Relaxed structures: Ti2WGe6

In Ti2WGe6, a fraction x of the Ge atoms was replaced by Si. Every composition used one cell of 9 atoms with 6 of these sites, and the atoms and the lattice relaxed.

Ti2WSi2Ge4 (C2), relaxed in PBEsol (VASP):
{"group": "C2", "cell": {"a": 4.8, "b": 8.321, "c": 6.608, "beta": 90.15}, "sites": [["Ge", "2a", 0, 0.1678, 0], ["Ge", "2a", 0, 0.8322, 0], ["Ge", "4c", 0.2435, 0.9199, 0.338], ["Si", "4c", 0.2406, 0.0815, 0.6691], ["Ti", "4c", 0.249, 0.7478, 0.6652], ["W", "2a", 0, 0.5016, 0]]}

Ti2WSi3Ge3 (C2), relaxed in PBEsol (VASP):
{"group": "C2", "cell": {"a": 4.767, "b": 8.253, "c": 6.582, "beta": 90.13}, "sites": [["Ge", "2a", 0, 0.1683, 0], ["Ge", "4c", 0.2398, 0.918, 0.3347], ["Si", "2a", 0, 0.8336, 0], ["Si", "4c", 0.2408, 0.0816, 0.6679], ["Ti", "4c", 0.2473, 0.7483, 0.6673], ["W", "2a", 0, 0.5024, 0]]}

Ti2WSi5Ge (C2), relaxed in PBEsol (VASP):
{"group": "C2", "cell": {"a": 4.705, "b": 8.152, "c": 6.503, "beta": 90.05}, "sites": [["Ge", "2a", 0, 0.8322, 0], ["Si", "2a", 0, 0.165, 0], ["Si", "4c", 0.2367, 0.0807, 0.6672], ["Si", "4c", 0.2416, 0.9214, 0.3376], ["Ti", "4c", 0.2482, 0.2497, 0.3346], ["W", "2a", 0, 0.4991, 0]]}
